Relaxed structures: Ti5Ga4

The amount of Hf in Ti5Ga4 was varied, by putting it in place of one Ti atom (14-fold site) in cells of 36 and 18 atoms. In each cell the atoms and the lattice relaxed.

Ti5Ga4 (P63/mcm), relaxed in PBEsol (VASP):
{"group": "P6_3/mcm", "cell": {"a": 7.778, "c": 5.331}, "sites": [["Ga", "2b", 0, 0, 0], ["Ga", "6g", 0, 0.3763, 0.75], ["Ti", "4d", "1/3", "2/3", 0], ["Ti", "6g", 0, 0.2872, 0.25]]}

Hf substituting for Ti (14-fold site) in Ti5Ga4 (P63/mcm), 5% Hf, relaxed in PBEsol (VASP):
{"group": "P312", "cell": {"a": 7.799, "c": 10.709}, "sites": [["Ga", "1a", 0, 0, 0], ["Ga", "1b", 0, 0, 0.5], ["Ga", "2g", 0, 0, 0.25], ["Ga", "6l", 0.3775, 0.0007, 0.3751], ["Ga", "6l", 0.3777, 0.0044, 0.8719], ["Hf", "1c", "1/3", "2/3", 0], ["Ti", "1d", "1/3", "2/3", 0.5], ["Ti", "1e", "2/3", "1/3", 0], ["Ti", "1f", "2/3", "1/3", 0.5], ["Ti", "2h", "1/3", "2/3", 0.2554], ["Ti", "2i", "2/3", "1/3", 0.2514], ["Ti", "6l", 0.0011, 0.2866, 0.1247], ["Ti", "6l", 0.2856, 0.0002, 0.6239]]}

Hf substituting for Ti (14-fold site) in Ti5Ga4 (P63/mcm), 10% Hf, relaxed in PBEsol (VASP):
{"group": "P312", "cell": {"a": 7.817, "c": 5.38}, "sites": [["Ga", "1a", 0, 0, 0], ["Ga", "1b", 0, 0, 0.5], ["Ga", "6l", 0.3784, 0.0047, 0.7442], ["Hf", "1c", "1/3", "2/3", 0], ["Ti", "1d", "1/3", "2/3", 0.5], ["Ti", "1e", "2/3", "1/3", 0], ["Ti", "1f", "2/3", "1/3", 0.5], ["Ti", "6l", 0.0008, 0.2851, 0.2469]]}

Hf substituting for Ti (14-fold site) in Ti5Ga4 (P63/mcm), 10% Hf, relaxed in r2SCAN (VASP):
{"group": "P312", "cell": {"a": 7.863, "c": 5.45}, "sites": [["Ga", "1a", 0, 0, 0], ["Ga", "1b", 0, 0, 0.5], ["Ga", "6l", 0.3801, 0.004, 0.7454], ["Hf", "1c", "1/3", "2/3", 0], ["Ti", "1d", "1/3", "2/3", 0.5], ["Ti", "1e", "2/3", "1/3", 0], ["Ti", "1f", "2/3", "1/3", 0.5], ["Ti", "6l", 0.0002, 0.2826, 0.2482]]}
